Relaxed structures: ScHfCoNi

Shear strain was applied to ScHfCoNi between [001] and [110]. The strain is the decrease of the right angle between them, in hundredths of a radian. Only the atoms relaxed in the strained cells.

ScHfCoNi (F-43m), relaxed in r2SCAN:
{"group": "F-43m", "cell": {"a": 6.266}, "sites": [["Co", "4d", 0.25, 0.25, 0.75], ["Hf", "4b", 0, 0, 0.5], ["Ni", "4c", 0.25, 0.25, 0.25], ["Sc", "4a", 0, 0, 0]]}

ScHfCoNi (F-43m), relaxed in PBEsol:
{"group": "F-43m", "cell": {"a": 6.223}, "sites": [["Co", "4c", 0.25, 0.25, 0.25], ["Hf", "4b", 0, 0, 0.5], ["Ni", "4d", 0.25, 0.25, 0.75], ["Sc", "4a", 0, 0, 0]]}

ScHfCoNi (F-43m), relaxed in HSE06:
{"group": "F-43m", "cell": {"a": 6.276}, "sites": [["Co", "4c", 0.25, 0.25, 0.25], ["Hf", "4b", 0, 0, 0.5], ["Ni", "4d", 0.25, 0.25, 0.75], ["Sc", "4a", 0, 0, 0]]}

ScHfCoNi (F-43m), +1.12% shear strain between [001] and [110], relaxed in r2SCAN:
{"group": "Cm", "cell": {"a": 7.634, "b": 4.431, "c": 4.431, "beta": 124.84}, "sites": [["Co", "2a", 0.25, 0.5, 0.2501], ["Hf", "2a", 0.5, 0, 0.4997], ["Ni", "2a", 0.25, 0, 0.75], ["Sc", "2a", 0.5, 0.5, 0.0002]]}

ScHfCoNi (F-43m), +1.12% shear strain between [001] and [110], relaxed in PBEsol:
{"group": "Cm", "cell": {"a": 7.582, "b": 4.4, "c": 4.401, "beta": 124.84}, "sites": [["Co", "2a", 0.25, 0.5, 0.2499], ["Hf", "2a", 0, 0.5, 0.4997], ["Ni", "2a", 0.25, 0, 0.7501], ["Sc", "2a", 0.5, 0.5, 0.0003]]}

ScHfCoNi (F-43m), +1.12% shear strain between [001] and [110], relaxed in HSE06:
{"group": "Cm", "cell": {"a": 7.646, "b": 4.438, "c": 4.438, "beta": 124.84}, "sites": [["Co", "2a", 0.25, 0.5, 0.25], ["Hf", "2a", 0.5, 0, 0.4998], ["Ni", "2a", 0.25, 0, 0.7501], ["Sc", "2a", 0, 0, 0.0001]]}

ScHfCoNi (F-43m), +2.25% shear strain between [001] and [110], relaxed in r2SCAN:
{"group": "Cm", "cell": {"a": 7.594, "b": 4.431, "c": 4.431, "beta": 124.4}, "sites": [["Co", "2a", 0.2501, 0.5, 0.2502], ["Hf", "2a", 0.5, 0, 0.4994], ["Ni", "2a", 0.2499, 0, 0.7499], ["Sc", "2a", 0.5, 0.5, 0.0004]]}

ScHfCoNi (F-43m), +2.25% shear strain between [001] and [110], relaxed in PBEsol:
{"group": "Cm", "cell": {"a": 7.541, "b": 4.4, "c": 4.401, "beta": 124.4}, "sites": [["Co", "2a", 0.25, 0.5, 0.2498], ["Hf", "2a", 0, 0.5, 0.4994], ["Ni", "2a", 0.25, 0, 0.7503], ["Sc", "2a", 0.5, 0.5, 0.0005]]}

ScHfCoNi (F-43m), +2.25% shear strain between [001] and [110], relaxed in HSE06:
{"group": "Cm", "cell": {"a": 7.605, "b": 4.438, "c": 4.438, "beta": 124.4}, "sites": [["Co", "2a", 0.25, 0.5, 0.25], ["Hf", "2a", 0.5, 0, 0.4996], ["Ni", "2a", 0.2499, 0, 0.7501], ["Sc", "2a", 0, 0, 0.0003]]}

ScHfCoNi (F-43m), +3.38% shear strain between [001] and [110], relaxed in r2SCAN:
{"group": "Cm", "cell": {"a": 7.553, "b": 4.431, "c": 4.432, "beta": 123.97}, "sites": [["Co", "2a", 0.2502, 0.5, 0.2504], ["Hf", "2a", 0.5, 0, 0.4991], ["Ni", "2a", 0.2499, 0, 0.7498], ["Sc", "2a", 0.5, 0.5, 0.0006]]}

ScHfCoNi (F-43m), +3.38% shear strain between [001] and [110], relaxed in PBEsol:
{"group": "Cm", "cell": {"a": 7.5, "b": 4.4, "c": 4.401, "beta": 123.97}, "sites": [["Co", "2a", 0.2501, 0.5, 0.2498], ["Hf", "2a", 0, 0.5, 0.4991], ["Ni", "2a", 0.2499, 0, 0.7504], ["Sc", "2a", 0.5, 0.5, 0.0008]]}

ScHfCoNi (F-43m), +3.38% shear strain between [001] and [110], relaxed in HSE06:
{"group": "Cm", "cell": {"a": 7.564, "b": 4.438, "c": 4.438, "beta": 123.97}, "sites": [["Co", "2a", 0.2501, 0.5, 0.2501], ["Hf", "2a", 0.5, 0, 0.4993], ["Ni", "2a", 0.2499, 0, 0.7501], ["Sc", "2a", 0, 0, 0.0004]]}
